Relaxed structures: ZrV2B2

In ZrV2B2, every V atom was replaced by Ti, Mo or W. Each began in the structure of ZrV2B2, and the atoms and the lattice relaxed within its symmetry.

ZrV2B2 (I4/mmm), relaxed in TM (VASP):
{"group": "I4/mmm", "cell": {"a": 3.408, "c": 9.95}, "sites": [["B", "4e", 0, 0, 0.4108], ["V", "4d", 0, 0.5, 0.25], ["Zr", "2a", 0, 0, 0]]}

ZrTi2B2 (I4/mmm), relaxed in r2SCAN (our DFT code):
{"group": "I4/mmm", "cell": {"a": 3.545, "c": 10.246}, "sites": [["B", "4e", 0, 0, 0.4156], ["Ti", "4d", 0, 0.5, 0.25], ["Zr", "2a", 0, 0, 0]]}

ZrTi2B2 (I4/mmm), relaxed in TM (VASP):
{"group": "I4/mmm", "cell": {"a": 3.532, "c": 10.22}, "sites": [["B", "4e", 0, 0, 0.4152], ["Ti", "4d", 0, 0.5, 0.25], ["Zr", "2a", 0, 0, 0]]}

ZrMo2B2 (I4/mmm), relaxed in r2SCAN (our DFT code):
{"group": "I4/mmm", "cell": {"a": 3.584, "c": 10.055}, "sites": [["B", "4e", 0, 0, 0.4131], ["Mo", "4d", 0, 0.5, 0.25], ["Zr", "2a", 0, 0, 0]]}

ZrMo2B2 (I4/mmm), relaxed in TM (VASP):
{"group": "I4/mmm", "cell": {"a": 3.579, "c": 10.013}, "sites": [["B", "4e", 0, 0, 0.4127], ["Mo", "4d", 0, 0.5, 0.25], ["Zr", "2a", 0, 0, 0]]}

ZrW2B2 (I4/mmm), unstable to distortion according to a learned potential, relaxed in r2SCAN (our DFT code):
{"group": "I4/mmm", "cell": {"a": 3.623, "c": 10.006}, "sites": [["B", "4e", 0, 0, 0.4116], ["W", "4d", 0, 0.5, 0.25], ["Zr", "2a", 0, 0, 0]]}

ZrW2B2 (I4/mmm), unstable to distortion according to a learned potential, relaxed in TM (VASP):
{"group": "I4/mmm", "cell": {"a": 3.62, "c": 9.957}, "sites": [["B", "4e", 0, 0, 0.4112], ["W", "4d", 0, 0.5, 0.25], ["Zr", "2a", 0, 0, 0]]}

ZrMo2B2 (I4/mmm), held on the lattice of ZrV2B2, relaxed in PBEsol (our DFT code):
{"group": "I4/mmm", "cell": {"a": 3.387, "c": 9.917}, "sites": [["B", "4e", 0, 0, 0.4144], ["Mo", "4d", 0, 0.5, 0.25], ["Zr", "2a", 0, 0, 0]]}

ZrMo2B2 (I4/mmm), held on the lattice of ZrV2B2, relaxed in r2SCAN (our DFT code):
{"group": "I4/mmm", "cell": {"a": 3.416, "c": 9.973}, "sites": [["B", "4e", 0, 0, 0.4145], ["Mo", "4d", 0, 0.5, 0.25], ["Zr", "2a", 0, 0, 0]]}

ZrMo2B2 (I4/mmm), held on the lattice of ZrV2B2, relaxed in TM (VASP):
{"group": "I4/mmm", "cell": {"a": 3.408, "c": 9.95}, "sites": [["B", "4e", 0, 0, 0.4142], ["Mo", "4d", 0, 0.5, 0.25], ["Zr", "2a", 0, 0, 0]]}
